Relaxed structures: SrVO2H

In SrVO2H, every Sr atom was replaced by Ca, Ba or Pb. Each began in the structure of SrVO2H, and the atoms and the lattice relaxed within its symmetry.

SrVO2H (P4/mmm), spin-polarized, relaxed in HSE06 (VASP):
{"group": "P4/mmm", "cell": {"a": 3.935, "c": 3.666}, "sites": [["H", "1c", 0.5, 0.5, 0], ["O", "2e", 0, 0.5, 0.5], ["Sr", "1a", 0, 0, 0], ["V", "1d", 0.5, 0.5, 0.5]]}

SrVO2H (P4/mmm), spin-polarized, relaxed in PBEsol (Quantum ESPRESSO):
{"group": "P4/mmm", "cell": {"a": 3.87, "c": 3.627}, "sites": [["H", "1c", 0.5, 0.5, 0], ["O", "2e", 0, 0.5, 0.5], ["Sr", "1a", 0, 0, 0], ["V", "1d", 0.5, 0.5, 0.5]]}

CaVO2H (P4/mmm), spin-polarized, unstable to distortion according to a learned potential, relaxed in PBEsol (Quantum ESPRESSO):
{"group": "P4/mmm", "cell": {"a": 3.817, "c": 3.46}, "sites": [["Ca", "1a", 0, 0, 0], ["H", "1c", 0.5, 0.5, 0], ["O", "2e", 0, 0.5, 0.5], ["V", "1d", 0.5, 0.5, 0.5]]}

CaVO2H (P4/mmm), spin-polarized, unstable to distortion according to a learned potential, relaxed in r2SCAN (VASP):
{"group": "P4/mmm", "cell": {"a": 3.883, "c": 3.492}, "sites": [["Ca", "1a", 0, 0, 0], ["H", "1c", 0.5, 0.5, 0], ["O", "2e", 0, 0.5, 0.5], ["V", "1d", 0.5, 0.5, 0.5]]}

BaVO2H (P4/mmm), spin-polarized, relaxed in PBEsol (Quantum ESPRESSO):
{"group": "P4/mmm", "cell": {"a": 3.929, "c": 3.891}, "sites": [["Ba", "1a", 0, 0, 0], ["H", "1c", 0.5, 0.5, 0], ["O", "2e", 0, 0.5, 0.5], ["V", "1d", 0.5, 0.5, 0.5]]}

PbVO2H (P4/mmm), spin-polarized, unstable to distortion according to a learned potential, relaxed in PBEsol (Quantum ESPRESSO):
{"group": "P4/mmm", "cell": {"a": 3.888, "c": 3.722}, "sites": [["H", "1c", 0.5, 0.5, 0], ["O", "2e", 0, 0.5, 0.5], ["Pb", "1a", 0, 0, 0], ["V", "1d", 0.5, 0.5, 0.5]]}

BaVO2H (P4/mmm), held on the lattice of SrVO2H, spin-polarized, relaxed in HSE06 (VASP):
{"group": "P4/mmm", "cell": {"a": 3.935, "c": 3.666}, "sites": [["Ba", "1a", 0, 0, 0], ["H", "1c", 0.5, 0.5, 0], ["O", "2e", 0, 0.5, 0.5], ["V", "1d", 0.5, 0.5, 0.5]]}

BaVO2H (P4/mmm), held on the lattice of SrVO2H, spin-polarized, relaxed in PBEsol (Quantum ESPRESSO):
{"group": "P4/mmm", "cell": {"a": 3.87, "c": 3.627}, "sites": [["Ba", "1a", 0, 0, 0], ["H", "1c", 0.5, 0.5, 0], ["O", "2e", 0, 0.5, 0.5], ["V", "1d", 0.5, 0.5, 0.5]]}

BaVO2H (P4/mmm), held on the lattice of SrVO2H, spin-polarized, relaxed in r2SCAN (VASP):
{"group": "P4/mmm", "cell": {"a": 3.936, "c": 3.664}, "sites": [["Ba", "1a", 0, 0, 0], ["H", "1c", 0.5, 0.5, 0], ["O", "2e", 0, 0.5, 0.5], ["V", "1d", 0.5, 0.5, 0.5]]}
